Relaxed structures: BaPb2S3

One point defect at a time was put into BaPb2S3: Pb-on-S antisite (next to 6 Pb); Pb vacancy. The perfect cell has 24 atoms. Its lattice was held, and the atoms relaxed.

A neutral Pb-on-S antisite (next to 6 Pb) in BaPb2S3 (P-3m1), 24-atom cell, spin-polarized, relaxed in r2SCAN (our DFT code):
{"group": "P-3m1", "cell": {"a": 8.679, "c": 10.58}, "sites": [["Ba", "1a", 0, 0, 0], ["Ba", "3e", 0, 0.5, 0], ["Pb", "1b", 0, 0, 0.5], ["Pb", "2d", "1/3", "2/3", 0.6643], ["Pb", "6i", 0.1741, 0.3482, 0.3383], ["S", "2d", "1/3", "2/3", 0.1707], ["S", "3f", 0, 0.5, 0.5], ["S", "6i", 0.1675, 0.335, 0.8218]]}

A neutral Pb-on-S antisite (next to 6 Pb) in BaPb2S3 (P-3m1), 24-atom cell, spin-polarized, relaxed in PBEsol (GPAW):
{"group": "P-3m1", "cell": {"a": 8.571, "c": 10.454}, "sites": [["Ba", "1a", 0, 0, 0], ["Ba", "3e", 0, 0.5, 0], ["Pb", "1b", 0, 0, 0.5], ["Pb", "2d", "1/3", "2/3", 0.6638], ["Pb", "6i", 0.1739, 0.3478, 0.339], ["S", "2d", "1/3", "2/3", 0.1709], ["S", "3f", 0, 0.5, 0.5], ["S", "6i", 0.1674, 0.3349, 0.8211]]}

A neutral Pb vacancy in BaPb2S3 (P-3m1), 24-atom cell, relaxed in r2SCAN (our DFT code):
{"group": "P3m1", "cell": {"a": 8.679, "c": 10.58}, "sites": [["Ba", "1b", "1/3", "2/3", 0.9815], ["Ba", "3d", 0.3291, 0.1646, 0.0097], ["Pb", "1c", "2/3", "1/3", 0.6589], ["Pb", "3d", 0.0136, 0.5068, 0.3301], ["Pb", "3d", 0.1633, 0.3265, 0.6548], ["S", "1a", 0, 0, 0.823], ["S", "1b", "1/3", "2/3", 0.5027], ["S", "1c", "2/3", "1/3", 0.1809], ["S", "3d", 0.1788, 0.3576, 0.1713], ["S", "3d", 0.3684, 0.1842, 0.5231], ["S", "3d", 0.5125, 0.0249, 0.815]]}

A neutral Pb vacancy in BaPb2S3 (P-3m1), 24-atom cell, relaxed in PBEsol (GPAW):
{"group": "P3m1", "cell": {"a": 8.571, "c": 10.454}, "sites": [["Ba", "1b", "1/3", "2/3", 0.9807], ["Ba", "3d", 0.3295, 0.1647, 0.0105], ["Pb", "1c", "2/3", "1/3", 0.6582], ["Pb", "3d", 0.0125, 0.5063, 0.3321], ["Pb", "3d", 0.1633, 0.3266, 0.6553], ["S", "1a", 0, 0, 0.8232], ["S", "1b", "1/3", "2/3", 0.5042], ["S", "1c", "2/3", "1/3", 0.1832], ["S", "3d", 0.1789, 0.3579, 0.1712], ["S", "3d", 0.3669, 0.1835, 0.5202], ["S", "3d", 0.5126, 0.0252, 0.8139]]}
